Crystal record: Sn2PbSiO8 (P2)

Sn2PbSiO8 was derived from Sn2GeSiO8 (P2; itself made from GeO2 by substitution) by replacing Ge by Pb.

Method
Our DFT code relaxed the cell in r2SCAN, with our DFT code's soft PAW datasets, plane waves to 500 eV, Gaussian smearing of 0.02 eV. That geometry also served for the hybrid HSE06@PBE (GPAW). A copy was also relaxed with PBEsol (our DFT code).

Computing times, on virtual CPUs of a shared Intel Xeon (Granite Rapids) server
Method | k-points | One run
r2SCAN (our DFT code) | 6×5×6 | 3.2 min on 1 CPU
r2SCAN (VASP) | 6×5×6 | not given
PBEsol (our DFT code) | 6×5×6 | 2.3 min on 1 CPU
r2SCAN+rVV10 (our DFT code) | 6×5×6 | 1.9 min on 1 CPU
HSE06@PBE (GPAW) | 3×3×3 | not given
One run is the wall time to compute the 12-atom cell from scratch, at fixed geometry with those k-points, plus any analysis of its bands, orbitals and charges, which differs between methods.

Spin-orbit coupling is left out of the properties listed below, though the crystal holds Pb.

Structure
data_Sn2PbSiO8
_symmetry_space_group_name_H-M 'P2'
_symmetry_Int_Tables_number 3
_cell_length_a 4.615
_cell_length_b 5.656
_cell_length_c 5.123
_cell_angle_alpha 90
_cell_angle_beta 91.01
_cell_angle_gamma 90
loop_
_atom_site_label
_atom_site_fract_x
_atom_site_fract_y
_atom_site_fract_z
O1 0.7388 0.8705 0.157
O2 0.2827 0.6242 0.2882
O3 0.2107 0.1 0.3333
O4 0.727 0.4147 0.1494
Si1 0.5 0.6628 0
Pb1 0.5 0.341 0.5
Sn1 0 0.1601 0
Sn2 0 0.8172 0.5

Properties
Property | r2SCAN | HSE06@PBE | PBEsol
Band gap (eV) | 1.46 | 2.54 | 0.79
Formation energy (eV/atom) | −1.772 | n/a | −1.672
Volume per atom (Å³) | 11.14 | n/a | 11.21
Harmonic-mean electron mass (m_e) | 0.206 | n/a | 0.169

In r2SCAN the gap is indirect; the valence edge is mainly O p; the conduction edge is mainly Sn s, O s and Pb s.

Stability
At 0 K, the machine-learned potential SevenNet-0 finds no imaginary vibration in a supercell of 48 atoms.